Triclinic C8H9FN2O3 from first principles

This crystal was modelled from C8H9BrN2O3 (P-1) by replacing Br by F.

HSE06+D3: hybrid DFT (VASP), gave the structure
r2SCAN+D3(BJ): meta-GGA DFT (our DFT code), relaxed for itself

Computing times, on virtual CPUs of a shared AMD EPYC server
Method | k-points | One run
HSE06+D3 (VASP) | 2×2×2 | not given
r2SCAN+D3(BJ) (our DFT code) | 3×3×3 | 90 s on 1 CPU
SCAN+rVV10 (VASP) | 3×3×3 | not given
r2SCAN+D4 (our DFT code) | 3×3×3 | 50 s on 1 CPU
HSE03+SOC (our DFT code) | 2×2×2 | 2.5 min on 4 CPUs
One run is the wall time to compute the 46-atom cell from scratch, at fixed geometry with those k-points, plus any analysis of its bands, orbitals and charges, which differs between methods. Semilocal runs correct the energies, forces and stresses of HSE06+D3 (VASP) and HSE03+SOC (our DFT code) for a coarse k-mesh, and a single run's time leaves them out.

The cell's proportions changed by 32% as it relaxed. The formation energy's elemental references include diamond-cubic C. HSE06+D3 (VASP): In tests on layered crystals, this functional mostly had a layer's own lattice within 1%, but put the layers 2 to 3% too far apart. The HSE06+D3 k-mesh is coarse, which can put its gap about 0.05 eV off.

Triclinic, P-1 (No. 2), with a = 7.310 Å, b = 7.829 Å, c = 8.177 Å, α = 103.9°, β = 100.1°, γ = 109.2°
H 2i (0.447, 0.141, 0.214), 2i (0.090, 0.268, 0.562), 2i (0.726, 0.144, 0.083), 2i (0.158, 0.404, 0.338), 2i (0.320, 0.062, 0.468), 2i (0.025, 0.615, 0.118), 2i (0.117, 0.845, 0.270), 2i (0.103, 0.220, 0.044), 2i (0.691, 0.664, 0.022)
C 2i (0.679, 0.389, 0.398), 2i (0.279, 0.535, 0.422), 2i (0.423, 0.666, 0.374), 2i (0.450, 0.184, 0.480), 2i (0.227, 0.542, 0.728), 2i (0.020, 0.280, 0.805), 2i (0.156, 0.226, 0.929), 2i (0.166, 0.037, 0.851)
N 2i (0.516, 0.219, 0.342), 2i (0.113, 0.356, 0.683)
O 2i (0.745, 0.347, 0.124), 2i (0.721, 0.008, 0.035), 2i (0.924, 0.069, 0.299)
F 2i (0.439, 0.651, 0.210)

Property | HSE06+D3 | r2SCAN+D3(BJ)
Band gap (eV) | 4.23 | 3.35
Formation energy (eV/atom) | n/a | −0.467
Volume per atom (Å³) | 8.96 | 8.79

In HSE06+D3 the gap is nearly direct; the valence edge is mainly C p. The machine-learned potential SevenNet-0+D3(BJ) has no result, as it relaxes the crystal to another structure.